TaNbW2Ru4Co8 (I4mm)

This crystal was built from TaWRu2Co4 (P4mm; itself made from TaCo3 by substitution) by replacing 50% of the Ta by Nb in an ordered pattern.

We optimised the atoms and lattice with plane-wave r2SCAN in VASP, keeping the symmetry. For comparison we relaxed it with PBEsol (VASP) and the machine-learned potential SevenNet-0.

Computing times, on virtual CPUs of a shared Intel Xeon server
Method | k-points | One run
r2SCAN (VASP) | 7×7×7 | not given
r2SCAN (GPAW) | 7×7×7 | 18 min on 8 CPUs
PBEsol (VASP) | 7×7×7 | not given
rMS-RPBEl (VASP) | 7×7×7 | not given
SevenNet-0 | n/a | under 1 s on 1 CPU
One run is the wall time to compute the 16-atom cell from scratch, at fixed geometry with those k-points, plus any analysis of its bands, orbitals and charges, which differs between methods.

The properties listed below are for a state with no moment on Co. The density of states is a broadened average over interpolated bands, and can be 20% or more from the value at the Fermi level itself. The k-mesh alone can make changes of about 3% in the density of states, so its trend here is hardly resolved.

The crystal is tetragonal (I4mm). Its primitive cell in extended XYZ format, in Å:
16
Lattice="-3.694 3.694 0 -3.694 -3.694 0 3.694 0 7.3297" pbc="T T T"
Co 0 1.845 5.535
Co 0 -1.845 5.535
Co 1.845 0 5.535
Co -1.845 0 5.535
Co -1.847 1.847 7.232
Co -1.847 -1.847 7.232
Co -1.847 -1.847 3.763
Co -1.847 1.847 3.763
Ru -3.694 -1.847 1.788
Ru -3.694 1.847 1.788
Ru -5.541 0 1.788
Ru -1.847 0 1.788
Nb 0 0 3.757
Ta -3.694 0 3.762
W -3.694 0 7.251
W 0 0 7.246

Method | Formation energy (eV/atom) | Volume per atom (Å³) | Bulk modulus (GPa) | Density of states within 0.4 eV of E_F (states/eV per atom)
r2SCAN | 0.017 | 12.50 | n/a | 0.79
PBEsol | −0.126 | 12.32 | n/a | 0.93
SevenNet-0 | −0.106 | 12.96 | 264 | n/a

It has no band gap in r2SCAN, and the states at the Fermi level are mainly Co d and Ru d.

At 0 K, SevenNet-0 finds it unstable, with imaginary vibration at the zone centre (down to 42i cm⁻¹).